Relaxed structures: CNH6F

In CNH6F, every C atom was replaced by Si or Ge. Each began in the structure of CNH6F, and the atoms and the lattice relaxed within its symmetry.

CNH6F (R3m), relaxed in r2SCAN+D3(BJ) (our DFT code) (doubtful):
{"group": "R3m", "cell": {"a": 4.416, "c": 13.032}, "sites": [["C", "3a", 0, 0, 0.9988], ["F", "3a", 0, 0, 0.4975], ["H", "9b", 0.0657, 0.5329, 0.6939], ["H", "9b", 0.2043, 0.4086, 0.5253], ["N", "3a", 0, 0, 0.8853]]}

CNH6F (R3m), relaxed in rVV10 (our DFT code):
{"group": "R3m", "cell": {"a": 4.435, "c": 13.217}, "sites": [["C", "3a", 0, 0, 0.9993], ["F", "3a", 0, 0, 0.4934], ["H", "9b", 0.065, 0.5325, 0.6942], ["H", "9b", 0.204, 0.408, 0.5259], ["N", "3a", 0, 0, 0.8863]]}

CNH6F (R3m), relaxed in LDA (ABINIT):
{"group": "R3m", "cell": {"a": 4.318, "c": 12.792}, "sites": [["C", "3a", 0, 0, 0], ["F", "3a", 0, 0, 0.5087], ["H", "9b", 0.0657, 0.5328, 0.8097], ["H", "9b", 0.1954, 0.3908, 0.6362], ["N", "3a", 0, 0, 0.1145]]}

CNH6F (R3m), relaxed in vdW-DF3-opt1 (Quantum ESPRESSO):
{"group": "R3m", "cell": {"a": 4.391, "c": 13.207}, "sites": [["C", "3a", 0, 0, 0.9986], ["F", "3a", 0, 0, 0.495], ["H", "9b", 0.0606, 0.5303, 0.6941], ["H", "9b", 0.2011, 0.4022, 0.5256], ["N", "3a", 0, 0, 0.8863]]}

CNH6F (R3m), relaxed in r2SCAN+D3(BJ)+SOC (our DFT code):
{"group": "R3m", "cell": {"a": 4.416, "c": 13.03}, "sites": [["C", "3a", 0, 0, 0.9988], ["F", "3a", 0, 0, 0.4975], ["H", "9b", 0.0657, 0.5329, 0.694], ["H", "9b", 0.2043, 0.4086, 0.5252], ["N", "3a", 0, 0, 0.8853]]}

CNH6F (R3m), relaxed in PBEsol+D3 (SIESTA):
{"group": "R3m", "cell": {"a": 4.327, "c": 13.223}, "sites": [["C", "3a", 0, 0, 0.9987], ["F", "3a", 0, 0, 0.4906], ["H", "9b", 0.0527, 0.5263, 0.6955], ["H", "9b", 0.1981, 0.3962, 0.5255], ["N", "3a", 0, 0, 0.8869]]}

SiNH6F (R3m), unstable to distortion according to a learned potential, relaxed in r2SCAN+D3(BJ) (our DFT code) (doubtful):
{"group": "R3m", "cell": {"a": 4.564, "c": 14.852}, "sites": [["F", "3a", 0, 0, 0.4773], ["H", "9b", 0.0206, 0.5103, 0.3064], ["H", "9b", 0.0794, 0.5397, 0.8122], ["N", "3a", 0, 0, 0.1244], ["Si", "3a", 0, 0, 0.0034]]}

SiNH6F (R3m), unstable to distortion according to a learned potential, relaxed in rVV10 (our DFT code):
{"group": "R3m", "cell": {"a": 4.584, "c": 15.233}, "sites": [["F", "3a", 0, 0, 0.482], ["H", "9b", 0.0218, 0.5109, 0.3071], ["H", "9b", 0.079, 0.5395, 0.8106], ["N", "3a", 0, 0, 0.1224], ["Si", "3a", 0, 0, 0.003]]}

SiNH6F (R3m), unstable to distortion according to a learned potential, relaxed in vdW-DF3-opt1 (Quantum ESPRESSO):
{"group": "R3m", "cell": {"a": 4.544, "c": 15.081}, "sites": [["F", "3a", 0, 0, 0.5183], ["H", "9b", 0.1797, 0.3594, 0.0269], ["H", "9b", 0.2031, 0.4063, 0.5221], ["N", "3a", 0, 0, 0.877], ["Si", "3a", 0, 0, 0.9969]]}

GeNH6F (R3m), unstable to distortion according to a learned potential, relaxed in r2SCAN+D3(BJ) (our DFT code) (doubtful):
{"group": "R3m", "cell": {"a": 4.598, "c": 14.95}, "sites": [["F", "3a", 0, 0, 0.5195], ["Ge", "3a", 0, 0, 0.0006], ["H", "9b", 0.1819, 0.3638, 0.0288], ["H", "9b", 0.2074, 0.4148, 0.5198], ["N", "3a", 0, 0, 0.8731]]}

GeNH6F (R3m), unstable to distortion according to a learned potential, relaxed in rVV10 (our DFT code):
{"group": "R3m", "cell": {"a": 4.621, "c": 15.289}, "sites": [["F", "3a", 0, 0, 0.4848], ["Ge", "3a", 0, 0, 0.9988], ["H", "9b", 0.0339, 0.517, 0.3046], ["H", "9b", 0.0809, 0.5405, 0.8126], ["N", "3a", 0, 0, 0.1257]]}

GeNH6F (R3m), unstable to distortion according to a learned potential, relaxed in LDA (ABINIT):
{"group": "R3m", "cell": {"a": 4.47, "c": 14.86}, "sites": [["F", "3a", 0, 0, 0.4896], ["Ge", "3a", 0, 0, 0.9984], ["H", "9b", 0.044, 0.522, 0.3024], ["H", "9b", 0.0694, 0.5347, 0.8133], ["N", "3a", 0, 0, 0.1257]]}

GeNH6F (R3m), unstable to distortion according to a learned potential, relaxed in vdW-DF3-opt1 (Quantum ESPRESSO):
{"group": "R3m", "cell": {"a": 4.571, "c": 15.104}, "sites": [["F", "3a", 0, 0, 0.4849], ["Ge", "3a", 0, 0, 0.999], ["H", "9b", 0.0359, 0.5179, 0.3043], ["H", "9b", 0.0746, 0.5373, 0.8128], ["N", "3a", 0, 0, 0.1257]]}

GeNH6F (R3m), unstable to distortion according to a learned potential, relaxed in r2SCAN+D3(BJ)+SOC (our DFT code):
{"group": "R3m", "cell": {"a": 4.598, "c": 14.948}, "sites": [["F", "3a", 0, 0, 0.4805], ["Ge", "3a", 0, 0, 0.9994], ["H", "9b", 0.0304, 0.5152, 0.3045], ["H", "9b", 0.0815, 0.5407, 0.8135], ["N", "3a", 0, 0, 0.1269]]}

GeNH6F (R3m), unstable to distortion according to a learned potential, relaxed in PBEsol+D3 (SIESTA):
{"group": "R3m", "cell": {"a": 4.491, "c": 14.965}, "sites": [["F", "3a", 0, 0, 0.4921], ["Ge", "3a", 0, 0, 0.9977], ["H", "9b", 0.0467, 0.5233, 0.3019], ["H", "9b", 0.0671, 0.5336, 0.8132], ["N", "3a", 0, 0, 0.1256]]}
